Ti2V2C3N (Cmmm)

Ti2V2C3N was modelled from Ti2Nb2C3N (Cmmm; itself made from TiC by substitution) by replacing Nb by V.

Method
Our DFT code relaxed the cell in r2SCAN, with our DFT code's soft PAW datasets, plane waves to 500 eV, Gaussian smearing of 0.1 eV. A copy was also relaxed with the hybrid HSE06 (our DFT code), PBEsol (our DFT code) and the machine-learned potential PET-MAD-S 1.6.

Computing times, on virtual CPUs of a shared AMD EPYC server
Method | k-points | One run
r2SCAN (our DFT code) | 7×7×11 | 45 s on 1 CPU
r2SCAN (VASP) | 7×7×11 | not given
PBEsol (our DFT code) | 7×7×11 | 27 s on 1 CPU
r2SCAN (our DFT code, second run) | 7×7×11 | 29 s on 1 CPU
HSE12s (our DFT code) | 6×6×9 | 71 s on 2 CPUs
HSE06 (our DFT code) | 6×6×9 | 69 s on 2 CPUs
PET-MAD-S 1.6 | n/a | under 1 s on 1 CPU
One run is the wall time to compute the 8-atom cell from scratch, at fixed geometry with those k-points, plus any analysis of its bands, orbitals and charges, which differs between methods.

The formation energy's elemental references include diamond-cubic C. HSE06 tends to make a metal's bands too wide and its moments too large, so a GGA is often nearer to measurement. The density of states is a broadened average over interpolated bands, and can be 20% or more from the value at the Fermi level itself.

Structure
The crystal is orthorhombic (Cmmm). Its primitive cell in POSCAR format:
Ti2V2C3N
1.0
3.0097 -4.1814 0
3.0097 4.1814 0
0 0 2.9987
C N Ti V
3 1 2 2
Direct
0 0.5 0
0.5 0.5 0.5
0.5 0 0
0 0 0.5
0.2405 0.7595 0.5
0.7595 0.2405 0.5
0.2708 0.2708 0
0.7292 0.7292 0

Stability
At 0 K, PBEsol finds an imaginary vibration in a supercell of 128 atoms, which may only come from too few k-points.

Properties
Property | r2SCAN | HSE06 | PBEsol | PET-MAD-S 1.6
Formation energy (eV/atom) | −0.998 | −0.950 | −0.929 | −0.998
Volume per atom (Å³) | 9.43 | 9.25 | 9.23 | 9.54
Bulk modulus (GPa) | n/a | n/a | 289 | 230
Density of states at E_F (states/eV per atom) | 0.42 | 0.30 | 0.43 | n/a
Shear modulus (GPa) | n/a | n/a | 207 | 166
Debye temperature from elasticity (K) | n/a | n/a | 956 | 862
Highest phonon at Γ (cm⁻¹) | n/a | n/a | 758 | 740

It has no band gap in r2SCAN, and the states at the Fermi level are mainly V d and Ti d. It has none in HSE12s or HSE06 either.